Crystal record: Mn2ZnO6 (P-31m)

The starting structure is a calculated one from the Open Quantum Materials Database.

Structure relaxed by PBEsol in the program VASP. Relaxed separately: the machine-learned potential MACE-MPA-0.

Computing times, on virtual CPUs of a shared Intel Xeon server
Method | k-points | One run
PBEsol (VASP) | 7×7×7 | 3.4 min on 1 CPU
r2SCAN (VASP) | 7×7×7 | 3.3 min on 6 CPUs
OFR2 (VASP) | 7×7×7 | 2.4 min on 2 CPUs
HSEsol (VASP) | 4×4×4 | 18 min on 16 CPUs
HSE06 (VASP) | 4×4×4 | 14 min on 16 CPUs
MACE-MPA-0 | n/a | under 1 s on 1 CPU
One run is the wall time to compute the 9-atom cell from scratch, at fixed geometry with those k-points, plus any analysis of its bands, orbitals and charges, which differs between methods.

The formation energy's elemental references include antiferromagnetic fcc Mn. The density of states is a broadened average over interpolated bands, and can be 20% or more from the value at the Fermi level itself. Bulk Mn2ZnO6 was computed with parallel spins. At its relaxed geometry under PBEsol, the lower of two antiparallel starts ends about 70 meV per magnetic atom higher, and no other order was tried.

The crystal is trigonal (P-31m). Its primitive cell in extended XYZ format, in Å:
9
Lattice="4.793 0 0 -2.3965 4.1508 0 0 0 4.3087" pbc="T T T"
O 1.733 0 1.14
O 3.06 0 3.169
O -0.867 1.501 1.14
O -1.53 2.65 3.169
O 1.53 2.65 1.14
O 0.867 1.501 3.169
Mn 0 2.767 2.154
Mn 2.396 1.384 2.154
Zn 0 0 0

At 0 K, PBEsol finds no imaginary vibration at the zone centre.

Formation energy (eV/atom): PBEsol gives −1.468
Spin moment per atom (μB): PBEsol gives 0.44
Volume per atom (Å³): PBEsol gives 9.52, MACE-MPA-0 gives 10.51
Bulk modulus (GPa): PBEsol gives 163, MACE-MPA-0 gives 106
Density of states at E_F (states/eV per atom): PBEsol gives 0.39
Shear modulus (GPa): PBEsol gives 73, MACE-MPA-0 gives 41
Debye temperature from elasticity (K): PBEsol gives 584, MACE-MPA-0 gives 445
Highest phonon at Γ (cm⁻¹): PBEsol gives 658, MACE-MPA-0 gives 615

It has no band gap in PBEsol, and the states at the Fermi level are mainly O p and Mn d. PBEsol+DMFT in the program w2dynamics has no result, as its self-consistent loop didn't settle.